Relaxed structures: FeCoMn2

Biaxial strain was applied to FeCoMn2 in the (111) plane. Positive strain is tensile. The atoms and the rest of the lattice relaxed, so that the only stress is the imposed one.

FeCoMn2 (F-43m), -2% biaxial strain in the (111) plane, spin-polarized, relaxed in PBE:
{"group": "R3m", "cell": {"a": 3.931, "c": 9.954}, "sites": [["Co", "3a", 0, 0, 0.2503], ["Fe", "3a", 0, 0, 0], ["Mn", "3a", 0, 0, 0.4992], ["Mn", "3a", 0, 0, 0.7505]]}

FeCoMn2 (F-43m), -1% biaxial strain in the (111) plane, spin-polarized, relaxed in PBE:
{"group": "R3m", "cell": {"a": 3.971, "c": 9.886}, "sites": [["Co", "3a", 0, 0, 0.7498], ["Fe", "3a", 0, 0, 0], ["Mn", "3a", 0, 0, 0.2498], ["Mn", "3a", 0, 0, 0.5004]]}

FeCoMn2 (F-43m), +1% biaxial strain in the (111) plane, spin-polarized, relaxed in PBE:
{"group": "R3m", "cell": {"a": 4.052, "c": 9.774}, "sites": [["Co", "3a", 0, 0, 0.7502], ["Fe", "3a", 0, 0, 0], ["Mn", "3a", 0, 0, 0.2502], ["Mn", "3a", 0, 0, 0.4996]]}

FeCoMn2 (F-43m), +2% biaxial strain in the (111) plane, spin-polarized, relaxed in PBE:
{"group": "R3m", "cell": {"a": 4.092, "c": 9.73}, "sites": [["Co", "3a", 0, 0, 0.7503], ["Fe", "3a", 0, 0, 0.0001], ["Mn", "3a", 0, 0, 0.2503], ["Mn", "3a", 0, 0, 0.4993]]}

FeCoMn2 (F-43m), +2% biaxial strain in the (111) plane, other dimensions held, spin-polarized, relaxed in PBE:
{"group": "R3m", "cell": {"a": 4.092, "c": 9.826}, "sites": [["Co", "3a", 0, 0, 0.7502], ["Fe", "3a", 0, 0, 0], ["Mn", "3a", 0, 0, 0.2502], ["Mn", "3a", 0, 0, 0.4995]]}
